Crystal record: LiSrV2O6 (Cmmm)

The starting structure is that of NaSrNb2O6 (Cmmm), with Nb replaced by V, and Na replaced by Li.

Method
VASP relaxed the atoms and the lattice in PBE+U, with PBE PAW potentials (Li_sv, O, V_pv, Sr_sv), a 520 eV cutoff, Gaussian smearing of 0.05 eV, U = 3.25 eV on V d and 4×4×6 k-points along the computed cell's own vectors. r2SCAN was run once at that geometry, with no U, from the same starting spins. The spins are collinear and spin–orbit coupling is left out, so no moment has an orbital part. An atom's moment is the part within a sphere round it, so the atoms' moments needn't add up to the cell's. In a test, such moments on V to Ni lay typically 0.2 to 0.4 μB from measured ordered moments. In a test, a search of spin orders like the one below ended with antiparallel spins for three in four known antiferromagnets, and with parallel ones for seven in eight ferromagnets.

Computing times, on virtual CPUs of a shared server
Method | k-points | Work | Runs | Total CPU time
PBE+U (VASP) | 4×4×6 | 1 cell of 10 atoms, relaxed | 7 | 65 min
r2SCAN (VASP) | 4×4×6 | 1 cell of 10 atoms, fixed geometry | 1 | 6.4 min
A total includes any relaxation, mostly from another method's geometry, and further runs for band edges, spin states, other properties or references, whose cells and meshes can differ.

A machine-learned potential finds that the relaxed structure, once disturbed, distorts and gains about 49 meV per atom or more. In a metal, r2SCAN tends to overstate moments. The PBE+U formation energy is against the pure elements, each relaxed by the same method but with no U on V. It includes the fitted corrections of Wang et al. (2021) that the Materials Project uses: −0.687 eV for each O and −1.700 eV for each V. In a test on known compounds, such values lay typically 0.05 eV per atom from measured enthalpies, and over 0.18 in one case of ten. It doesn't show whether the crystal is stable against other compounds.

Results
Net spin moment of the 10-atom cell: PBE+U gives 1.00 μB, r2SCAN gives 0.96 μB
Formation energy: PBE+U gives −2.560 eV/atom
Volume: PBE+U gives 11.12 Å³ per atom

In PBE+U the state given has parallel spins, and no gap or one of under 0.1 eV. Its spins started with sizes of 3 μB on V. The crystal was first relaxed from a start with parallel spins, and two other patterns of signs were then tried at that geometry. The first state is the one given. The nearest other had antiparallel spins that cancel, and lay 48 meV per atom of V above it. An order that wasn't tried may lie lower. The relaxation kept the symmetry of the atoms and their starting spins. Any distortions of under 0.02 Å were then averaged out.

Structure
The crystal is orthorhombic, Cmmm (No. 65), with a = 7.557 Å, b = 7.639 Å, c = 3.852 Å. These and the sites are of the conventional cell, and the computed one has 10 atoms.

Element | Site | Position | Spin moment in PBE+U (μB) | Spin moment in r2SCAN (μB)
Li | 2c | 0, 1/2, 1/2 | 0.00 | 0.00
O | 4i | 0, 0.2216, 0 | −0.06 | −0.04
O | 4g | 0.2770, 0, 0 | −0.07 | −0.05
O | 4f | 1/4, 1/4, 1/2 | −0.05 | −0.03
V | 4e | 1/4, 1/4, 0 | 0.68 | 0.58
Sr | 2d | 0, 0, 1/2 | 0.00 | 0.00